Relaxed structures: NbNiSi

In NbNiSi, one Ni atom in 8 was replaced by Fe or Pt. All runs used one cell of 24 atoms, in which the atoms and the lattice relaxed.

Fe substituting for Ni in NbNiSi (F-43m), 1 in 8, relaxed in PBEsol:
{"group": "F-43m", "cell": {"a": 11.219}, "sites": [["Fe", "4a", 0, 0, 0], ["Nb", "16e", 0.1222, 0.1222, 0.1222], ["Nb", "16e", 0.1248, 0.1248, 0.6248], ["Ni", "4b", 0, 0, 0.5], ["Ni", "24g", 0.0007, 0.25, 0.25], ["Si", "16e", 0.1251, 0.1251, 0.8749], ["Si", "16e", 0.1258, 0.1258, 0.3742]]}

Fe substituting for Ni in NbNiSi (F-43m), 1 in 8, relaxed in r2SCAN:
{"group": "F-43m", "cell": {"a": 11.273}, "sites": [["Fe", "4a", 0, 0, 0], ["Nb", "16e", 0.122, 0.122, 0.122], ["Nb", "16e", 0.1249, 0.1249, 0.6249], ["Ni", "4b", 0, 0, 0.5], ["Ni", "24g", 0.0008, 0.25, 0.25], ["Si", "16e", 0.1253, 0.1253, 0.8747], ["Si", "16e", 0.1259, 0.1259, 0.3741]]}

Pt substituting for Ni in NbNiSi (F-43m), 1 in 8, relaxed in PBEsol:
{"group": "F-43m", "cell": {"a": 11.312}, "sites": [["Nb", "16e", 0.1239, 0.1239, 0.6239], ["Nb", "16e", 0.1374, 0.1374, 0.1374], ["Ni", "4b", 0, 0, 0.5], ["Ni", "24g", 0.0102, 0.25, 0.75], ["Pt", "4a", 0, 0, 0], ["Si", "16e", 0.1237, 0.1237, 0.3763], ["Si", "16e", 0.1258, 0.1258, 0.8742]]}

Pt substituting for Ni in NbNiSi (F-43m), 1 in 8, relaxed in r2SCAN:
{"group": "F-43m", "cell": {"a": 11.367}, "sites": [["Nb", "16e", 0.1244, 0.1244, 0.6244], ["Nb", "16e", 0.1386, 0.1386, 0.1386], ["Ni", "4b", 0, 0, 0.5], ["Ni", "24g", 0.0112, 0.25, 0.75], ["Pt", "4a", 0, 0, 0], ["Si", "16e", 0.1236, 0.1236, 0.3764], ["Si", "16e", 0.1254, 0.1254, 0.8746]]}
